Relaxed structures: Sc4WRu5

Films of Sc4WRu5 with (110) faces were cut to different thicknesses. Each has the bulk's composition, and bare surfaces. The in-plane lattice was held at the bulk's, and all atoms relaxed.

The (110) surface of Sc4WRu5 (P4/mmm), 4.4 Å film, relaxed in r2SCAN:
20
Lattice="16.0469 0 0 0 4.4638 0 0 0 15.2137" pbc="T T F"
Sc 6.112 2.232 6.339
Sc 9.935 2.232 6.339
Sc 3.087 2.232 6.371
Sc 12.96 2.232 6.371
Ru 1.431 0 6.631
Ru 4.608 0 6.65
Ru 11.439 0 6.65
Ru 14.616 0 6.631
W 0 2.232 6.611
Ru 8.023 0 7.161
Ru 8.023 2.232 8.053
W 0 0 8.603
Ru 1.431 2.232 8.583
Ru 4.608 2.232 8.564
Ru 11.439 2.232 8.564
Ru 14.616 2.232 8.583
Sc 3.087 0 8.843
Sc 12.96 0 8.843
Sc 6.112 0 8.875
Sc 9.935 0 8.875

The (110) surface of Sc4WRu5 (P4/mmm), 4.4 Å film, relaxed in PBEsol:
20
Lattice="15.9257 0 0 0 4.4275 0 0 0 15.2137" pbc="T T F"
Sc 6.08 2.214 6.338
Sc 9.846 2.214 6.338
Sc 3.067 2.214 6.364
Sc 12.859 2.214 6.364
Ru 1.434 0 6.634
Ru 14.492 0 6.634
W 0 2.214 6.613
Ru 4.576 0 6.675
Ru 11.35 0 6.675
Ru 7.963 0 7.146
Ru 7.963 2.214 8.067
Ru 4.576 2.214 8.539
Ru 11.35 2.214 8.539
W 0 0 8.601
Ru 1.434 2.214 8.579
Ru 14.492 2.214 8.579
Sc 3.067 0 8.85
Sc 12.859 0 8.85
Sc 6.08 0 8.876
Sc 9.846 0 8.876

The (110) surface of Sc4WRu5 (P4/mmm), 6.6 Å film, relaxed in r2SCAN:
30
Lattice="16.0469 0 0 0 4.4638 0 0 0 17.4275" pbc="T T F"
Sc 3.15 2.232 6.347
Sc 12.897 2.232 6.347
Ru 4.762 0 6.517
Ru 8.023 0 6.534
Ru 11.285 0 6.517
Sc 6.39 2.232 6.5
Sc 9.657 2.232 6.5
Ru 1.419 0 6.646
Ru 14.628 0 6.646
W 0 2.232 6.618
W 0 0 8.714
Sc 3.256 0 8.714
Sc 6.405 0 8.714
Sc 9.642 0 8.714
Sc 12.791 0 8.714
Ru 1.496 2.232 8.714
Ru 4.733 2.232 8.714
Ru 8.023 2.232 8.714
Ru 11.314 2.232 8.714
Ru 14.551 2.232 8.714
Ru 1.419 0 10.782
Ru 14.628 0 10.782
W 0 2.232 10.809
Ru 4.762 0 10.91
Ru 8.023 0 10.893
Ru 11.285 0 10.91
Sc 6.39 2.232 10.928
Sc 9.657 2.232 10.928
Sc 3.15 2.232 11.081
Sc 12.897 2.232 11.081

The (110) surface of Sc4WRu5 (P4/mmm), 6.6 Å film, relaxed in PBEsol:
30
Lattice="15.9257 0 0 0 4.4275 0 0 0 17.4275" pbc="T T F"
Sc 3.141 2.214 6.35
Sc 12.785 2.214 6.35
Sc 6.348 2.214 6.499
Sc 9.577 2.214 6.499
Ru 4.734 0 6.551
Ru 7.963 0 6.574
Ru 11.192 0 6.551
W 0 2.214 6.647
Ru 1.422 0 6.652
Ru 14.504 0 6.652
W 0 0 8.714
Sc 3.231 0 8.714
Sc 6.354 0 8.714
Sc 9.571 0 8.714
Sc 12.694 0 8.714
Ru 1.516 2.214 8.714
Ru 4.693 2.214 8.714
Ru 7.963 2.214 8.714
Ru 11.233 2.214 8.714
Ru 14.41 2.214 8.714
Ru 1.422 0 10.775
Ru 14.504 0 10.775
W 0 2.214 10.78
Ru 4.734 0 10.876
Ru 7.963 0 10.854
Ru 11.192 0 10.876
Sc 6.348 2.214 10.929
Sc 9.577 2.214 10.929
Sc 3.141 2.214 11.078
Sc 12.785 2.214 11.078
